Relaxed structures: Cr3Au5

In Cr3Au5, one Cr atom in 12 (next to 8 Au and 4 Cr) was replaced by Ti, Mn or Mo. All runs used one cell of 32 atoms, in which the atoms and the lattice relaxed.

Ti substituting for Cr (next to 8 Au and 4 Cr) in Cr3Au5 (Cmmm), 1 in 12, spin-polarized, not the ground state, relaxed in r2SCAN (doubtful):
{"group": "Fmmm", "cell": {"a": 8.53, "b": 15.074, "c": 16.946}, "sites": [["Au", "8h", 0, 0.2478, 0.5], ["Au", "8i", 0, 0, 0.2507], ["Au", "16k", 0.25, 0.1374, 0.25], ["Au", "16m", 0, 0.1241, 0.1243], ["Au", "16m", 0, 0.1248, 0.3746], ["Au", "16o", 0.2486, 0.1124, 0], ["Cr", "4b", 0, 0, 0.5], ["Cr", "8c", 0, 0.25, 0.25], ["Cr", "16j", 0.25, 0.25, 0.1158], ["Cr", "16n", 0.247, 0, 0.1332], ["Ti", "4a", 0, 0, 0]]}

Ti substituting for Cr (next to 8 Au and 4 Cr) in Cr3Au5 (Cmmm), 1 in 12, spin-polarized, not the ground state, relaxed in PBEsol:
{"group": "Fmmm", "cell": {"a": 8.41, "b": 14.777, "c": 16.781}, "sites": [["Au", "8h", 0, 0.2484, 0.5], ["Au", "8i", 0, 0, 0.2499], ["Au", "16k", 0.25, 0.1374, 0.25], ["Au", "16m", 0, 0.1244, 0.3746], ["Au", "16m", 0, 0.1254, 0.1245], ["Au", "16o", 0.2495, 0.1133, 0], ["Cr", "4b", 0, 0, 0.5], ["Cr", "8c", 0, 0.25, 0.25], ["Cr", "16j", 0.25, 0.25, 0.1175], ["Cr", "16n", 0.2465, 0, 0.1322], ["Ti", "4a", 0, 0, 0]]}

Mn substituting for Cr (next to 8 Au and 4 Cr) in Cr3Au5 (Cmmm), 1 in 12, spin-polarized, not the ground state, relaxed in r2SCAN:
{"group": "Fmmm", "cell": {"a": 8.655, "b": 14.808, "c": 17.025}, "sites": [["Au", "8h", 0, 0.2498, 0.5], ["Au", "8i", 0, 0, 0.2503], ["Au", "16k", 0.25, 0.1395, 0.25], ["Au", "16m", 0, 0.1239, 0.1247], ["Au", "16m", 0, 0.1252, 0.3751], ["Au", "16o", 0.2489, 0.1098, 0], ["Cr", "4b", 0, 0, 0.5], ["Cr", "8c", 0, 0.25, 0.25], ["Cr", "16j", 0.25, 0.25, 0.1143], ["Cr", "16n", 0.2497, 0, 0.3641], ["Mn", "4a", 0, 0, 0]]}

Mn substituting for Cr (next to 8 Au and 4 Cr) in Cr3Au5 (Cmmm), 1 in 12, spin-polarized, not the ground state, relaxed in PBEsol:
{"group": "Fmmm", "cell": {"a": 8.573, "b": 14.362, "c": 16.951}, "sites": [["Au", "8h", 0, 0.2493, 0.5], ["Au", "8i", 0, 0, 0.2499], ["Au", "16k", 0.25, 0.1395, 0.25], ["Au", "16m", 0, 0.1245, 0.1246], ["Au", "16m", 0, 0.125, 0.375], ["Au", "16o", 0.2488, 0.1102, 0], ["Cr", "4b", 0, 0, 0.5], ["Cr", "8c", 0, 0.25, 0.25], ["Cr", "16j", 0.25, 0.25, 0.1152], ["Cr", "16n", 0.2498, 0, 0.3651], ["Mn", "4a", 0, 0, 0]]}

Mo substituting for Cr (next to 8 Au and 4 Cr) in Cr3Au5 (Cmmm), 1 in 12, spin-polarized, not the ground state, relaxed in r2SCAN (doubtful):
{"group": "Fmmm", "cell": {"a": 8.367, "b": 15.571, "c": 16.699}, "sites": [["Au", "8h", 0, 0.2466, 0.5], ["Au", "8i", 0, 0, 0.2506], ["Au", "16k", 0.25, 0.134, 0.25], ["Au", "16m", 0, 0.1228, 0.3742], ["Au", "16m", 0, 0.1288, 0.1252], ["Au", "16o", 0.2494, 0.118, 0.5], ["Cr", "4b", 0, 0, 0.5], ["Cr", "8c", 0, 0.25, 0.25], ["Cr", "16j", 0.25, 0.25, 0.1182], ["Cr", "16n", 0.2363, 0, 0.127], ["Mo", "4a", 0, 0, 0]]}

Mo substituting for Cr (next to 8 Au and 4 Cr) in Cr3Au5 (Cmmm), 1 in 12, spin-polarized, not the ground state, relaxed in PBEsol (doubtful):
{"group": "Fmmm", "cell": {"a": 8.146, "b": 15.519, "c": 16.41}, "sites": [["Au", "8h", 0, 0.2469, 0.5], ["Au", "8i", 0, 0, 0.2499], ["Au", "16k", 0.25, 0.1339, 0.25], ["Au", "16m", 0, 0.1216, 0.3742], ["Au", "16m", 0, 0.1294, 0.125], ["Au", "16o", 0.2491, 0.1193, 0.5], ["Cr", "4b", 0, 0, 0.5], ["Cr", "8c", 0, 0.25, 0.25], ["Cr", "16j", 0.25, 0.25, 0.1204], ["Cr", "16n", 0.2325, 0, 0.1239], ["Mo", "4a", 0, 0, 0]]}
